Relaxed structures: InGa3Se2S2

One point defect at a time was put into InGa3Se2S2: Se-on-S antisite (next to 3 In); In vacancy. The perfect cell has 32 atoms. Its lattice was held, and the atoms relaxed.

InGa3Se2S2 (P3m1), relaxed in PBE+D3(BJ) (GPAW):
{"group": "P3m1", "cell": {"a": 3.757, "c": 15.797}, "sites": [["Ga", "1a", 0, 0, 0.4148], ["Ga", "1b", "1/3", "2/3", 0.0815], ["Ga", "1b", "1/3", "2/3", 0.9262], ["In", "1a", 0, 0, 0.5803], ["S", "1a", 0, 0, 0.1468], ["S", "1c", "2/3", "1/3", 0.66], ["Se", "1a", 0, 0, 0.8511], ["Se", "1c", "2/3", "1/3", 0.3392]]}

A neutral Se-on-S antisite (next to 3 In) in InGa3Se2S2 (P3m1), 32-atom cell, relaxed in PBE+D3(BJ) (GPAW):
{"group": "P3m1", "cell": {"a": 7.513, "c": 15.797}, "sites": [["Ga", "1b", "1/3", "2/3", 0.0829], ["Ga", "1b", "1/3", "2/3", 0.9279], ["Ga", "1c", "2/3", "1/3", 0.4141], ["Ga", "3d", 0.1669, 0.3337, 0.4133], ["Ga", "3d", 0.3335, 0.1667, 0.082], ["Ga", "3d", 0.3337, 0.1669, 0.9268], ["In", "1c", "2/3", "1/3", 0.5796], ["In", "3d", 0.1676, 0.3352, 0.5785], ["S", "1c", "2/3", "1/3", 0.1473], ["S", "3d", 0.0006, 0.5003, 0.6586], ["S", "3d", 0.1664, 0.3328, 0.1474], ["Se", "1a", 0, 0, 0.3381], ["Se", "1a", 0, 0, 0.6691], ["Se", "1c", "2/3", "1/3", 0.8512], ["Se", "3d", 0.1672, 0.3344, 0.8522], ["Se", "3d", 0.5003, 0.0006, 0.3379]]}

A neutral In vacancy in InGa3Se2S2 (P3m1), 32-atom cell, spin-polarized, relaxed in PBE+D3(BJ) (GPAW):
31
Lattice="7.5135 0 0 -3.7567 6.5069 0 0 0 15.7968" pbc="T T T"
Ga -0.006 2.173 1.297
Ga 3.743 2.174 1.289
Ga -1.9 5.433 1.266
Ga 1.87 5.422 1.298
S 3.734 0 2.309
S 7.502 0.005 2.331
S 1.871 3.255 2.34
S 5.621 3.27 2.309
Se 5.265 1.292 5.381
Se -0.126 4.407 5.372
Se 1.487 1.179 5.678
Se 3.474 4.621 5.678
Ga 3.481 0.042 6.601
Ga 5.457 3.463 6.598
Ga 6.992 0.295 6.838
Ga 1.657 3.374 6.834
S 6.451 0.612 9.105
In -1.697 3.181 9.166
In 0.152 6.383 9.168
In 2.111 3.118 9.434
S 2.144 0.909 10.479
S 0.152 4.247 10.503
S 4.04 4.222 10.454
Se 3.764 0.001 13.435
Se 7.499 0.006 13.416
Se 1.884 3.249 13.444
Se 5.634 3.244 13.433
Ga 0 2.167 14.626
Ga 3.757 2.166 14.622
Ga -1.891 5.427 14.595
Ga 1.88 5.42 14.628
